Computed properties of BaSrBiVO6 (R3)

BaSrBiVO6 was built from BaSrBiSbO6 (R3) by replacing Sb by V.

How was it computed?
Our DFT code relaxed the cell in HSE06, with our DFT code's soft PAW datasets, plane waves to 420 eV, Gaussian smearing of 0.02 eV. A copy was also relaxed with r2SCAN (our DFT code) and the machine-learned potential PET-OMat-S.

Computing times, on virtual CPUs of a shared AMD EPYC server
Method | k-points | One run
HSE06 (our DFT code) | 5×5×5 | 79 s on 2 CPUs
r2SCAN (our DFT code) | 5×5×5 | 45 s on 1 CPU
SCAN (VASP) | 5×5×5 | not given
TASK (VASP) | 5×5×5 | not given
LC-ωPBE (our DFT code) | 3×3×3 | 76 s on 1 CPU
PET-OMat-S | n/a | under 1 s on 1 CPU
One run is the wall time to compute the 10-atom cell from scratch, at fixed geometry with those k-points, plus any analysis of its bands, orbitals and charges, which differs between methods. Semilocal runs correct the energies, forces and stresses of LC-ωPBE (our DFT code) for a coarse k-mesh, and a single run's time leaves them out.

Spin-orbit coupling is left out of the properties listed below, though the crystal holds Bi.

Where are the atoms?
The crystal is trigonal (R3). Its primitive cell in POSCAR format:
BaSrBiVO6
1.0
2.9777 1.7192 4.8981
-2.9777 1.7192 4.8981
0 -3.4383 4.8981
O Sr V Ba Bi
6 1 1 1 1
Direct
0.034 0.5465 0.431
0.431 0.034 0.5465
0.5465 0.431 0.034
0.9626 0.1271 0.4643
0.4643 0.9626 0.1271
0.1271 0.4643 0.9626
0.4724 0.4724 0.4724
0.2383 0.2383 0.2383
0.9859 0.9859 0.9859
0.7353 0.7353 0.7353

Ba has 6 O at 2.65 to 2.85 Å; Sr has 6 O at 2.55 to 2.59 Å; V has 6 O at 1.71 to 2.16 Å.

What does the calculation predict?
Property | HSE06 | r2SCAN | PET-OMat-S
Band gap (eV) | 3.03 | 1.97 | n/a
Formation energy (eV/atom) | −2.322 | −2.514 | n/a
Volume per atom (Å³) | 15.04 | 14.87 | 15.26
Harmonic-mean hole mass (m_e) | n/a | 0.86 | n/a
Highest TO phonon at Γ (cm⁻¹) | 811 | 760 | 703

LC-ωPBE typically makes a semiconductor's gap 4.5 eV too wide. The hybrid LC-ωPBE in our DFT code disagrees on the band gap, giving 8.12 eV.

What is known of its stability?
At 0 K, HSE06 finds no imaginary vibration at the zone centre, though PBEsol in our DFT code finds it unstable against strain.